Relaxed structures from a DFT study of B on As's site in As2Se3 (C2/m)

They can include metastable forms and reference structures, such as a clean host or a free molecule. Learned potentials proposed many of the starting structures, and made any amorphous part.

A periodic cell (20 As and 30 Se atoms), relaxed in HSE06:
50
Lattice="-0.8078 0 9.4708 6.8407 -9.333 0.0162 6.8407 9.333 0.0162" pbc="T T T"
Se 5.007 -5.557 0.237
Se 5.011 5.56 0.235
Se 4.936 -1.823 0.282
Se 11.862 0.001 0.345
Se 4.934 1.828 0.286
As 2.636 -1.866 1.349
As 9.426 -3.718 1.367
As 9.555 0.003 1.357
As 2.636 1.867 1.353
As 9.439 3.723 1.359
Se 7.158 -3.704 2.672
Se 7.089 0.006 2.651
Se 7.158 3.714 2.678
Se 7.132 -7.453 2.843
Se 7.13 7.443 2.832
Se 3.458 -0.003 3.133
Se 3.507 -3.738 3.153
Se 10.258 -1.852 3.243
Se 10.263 1.856 3.236
Se 3.508 3.736 3.156
As 7.996 -1.857 4.02
As 8.003 1.862 4.021
As 8.222 -5.731 4.248
As 1.283 -0.009 4.16
As 8.211 5.708 4.229
As 4.741 -1.878 5.332
As 4.741 1.88 5.327
As 4.8 -5.606 5.401
As 11.636 0 5.417
As 4.795 5.607 5.398
Se 2.468 -1.912 6.088
Se 2.464 1.91 6.083
Se 9.416 -3.7 6.328
Se 9.44 0.001 6.325
Se 9.419 3.7 6.325
Se 5.797 -7.456 6.728
Se 5.726 -3.704 6.7
Se 5.638 0.005 6.702
Se 5.722 3.703 6.695
Se 5.796 7.456 6.725
As 3.253 -3.863 8.164
As 10.186 -1.85 8.219
As 10.185 1.842 8.214
As 3.254 3.865 8.171
As 3.289 -0.001 8.321
Se 7.816 -5.536 9.22
Se 7.885 -1.842 9.205
Se 7.886 1.84 9.203
Se 7.818 5.536 9.213
Se 0.953 -0.001 9.265

A periodic cell (19 As, 1 B and 30 Se atoms, charge -1, atomic moments summing to 0.6 μB), relaxed in r2SCAN+rVV10:
50
Lattice="-0.8078 0 9.4708 6.8407 -9.333 0.0162 6.8407 9.333 0.0162" pbc="T T T"
Se 4.87 1.582 0.078
Se 5 -5.613 0.281
Se 11.891 0.023 0.312
Se 5.056 5.656 0.293
Se 5.073 -1.997 0.39
As 9.558 -3.7 1.187
As 2.843 -1.84 1.343
As 9.616 0.137 1.437
As 2.696 1.937 1.41
As 9.275 3.701 1.484
Se 6.969 3.574 2.633
Se 7.05 -7.395 2.682
Se 7.066 -3.731 2.735
Se 7.065 -0.123 2.744
Se 7.107 7.57 2.905
Se 10.276 1.859 3.146
Se 3.426 -3.754 3.231
Se 3.483 0.078 3.171
Se 3.46 3.667 3.169
Se 10.373 -1.912 3.326
As 8.031 -5.57 4.056
As 8.112 -1.915 4.143
As 1.214 0.11 4.09
As 7.704 1.832 4.109
As 8.255 5.951 4.471
As 4.826 -1.867 5.324
As 11.552 0.004 5.346
As 5.247 1.81 5.348
As 4.86 5.64 5.316
As 4.738 -5.594 5.41
Se 2.476 -1.807 6.091
Se 9.494 -3.811 6.261
Se 9.365 -0.027 6.304
Se 9.351 3.689 6.301
Se 2.587 1.738 6.551
Se 5.818 7.481 6.65
Se 5.726 -7.448 6.738
Se 5.751 -3.695 6.706
Se 5.809 -0.119 6.745
Se 5.892 3.693 6.756
As 3.409 3.783 8.052
As 10.181 -1.774 8.207
As 10.18 1.941 8.192
B 2.674 0.91 8.306
As 3.348 -3.771 8.382
Se 1.144 -0.049 9.021
Se 7.896 -1.904 9.118
Se 7.921 -5.521 9.154
Se 7.836 1.805 9.251
Se 7.822 5.619 9.271

A periodic cell (19 As, 1 B and 30 Se atoms, charge -1, atomic moments summing to 0.6 μB), relaxed in r2SCAN+rVV10:
50
Lattice="-0.8078 0 9.4708 6.8407 -9.333 0.0162 6.8407 9.333 0.0162" pbc="T T T"
Se 4.865 1.601 0.077
Se 5.003 -5.615 0.279
Se 11.867 0.028 0.301
Se 5.059 5.646 0.301
Se 5.066 -1.97 0.364
As 9.551 -3.702 1.194
As 2.841 -1.85 1.325
As 9.586 0.135 1.439
As 2.653 1.935 1.409
As 9.306 3.695 1.467
Se 7.067 -7.402 2.695
Se 7.098 -3.736 2.72
Se 6.995 3.611 2.661
Se 7.07 -0.1 2.753
Se 7.137 7.554 2.902
Se 10.272 1.865 3.142
Se 3.428 -3.749 3.205
Se 3.493 0.066 3.158
Se 3.441 3.674 3.172
Se 10.364 -1.901 3.311
As 8.031 -5.576 4.086
As 1.253 0.081 4.116
As 7.737 1.857 4.126
As 8.113 -1.904 4.154
As 8.25 5.907 4.453
As 4.833 -1.863 5.311
As 11.556 0.002 5.345
As 5.27 1.81 5.347
As 4.841 5.636 5.315
As 4.736 -5.599 5.406
Se 2.487 -1.811 6.072
Se 9.482 -3.802 6.262
Se 9.367 -0.023 6.31
Se 9.352 3.696 6.293
Se 2.591 1.733 6.539
Se 5.714 -7.451 6.744
Se 5.756 -3.703 6.703
Se 5.821 -0.12 6.74
Se 5.803 7.477 6.657
Se 5.871 3.703 6.772
As 3.397 3.771 8.069
As 10.17 -1.803 8.213
As 10.165 1.929 8.196
B 2.673 0.922 8.3
As 3.361 -3.764 8.372
Se 1.139 -0.037 9.029
Se 7.887 -1.902 9.131
Se 7.894 -5.526 9.178
Se 7.819 1.803 9.249
Se 7.836 5.626 9.259
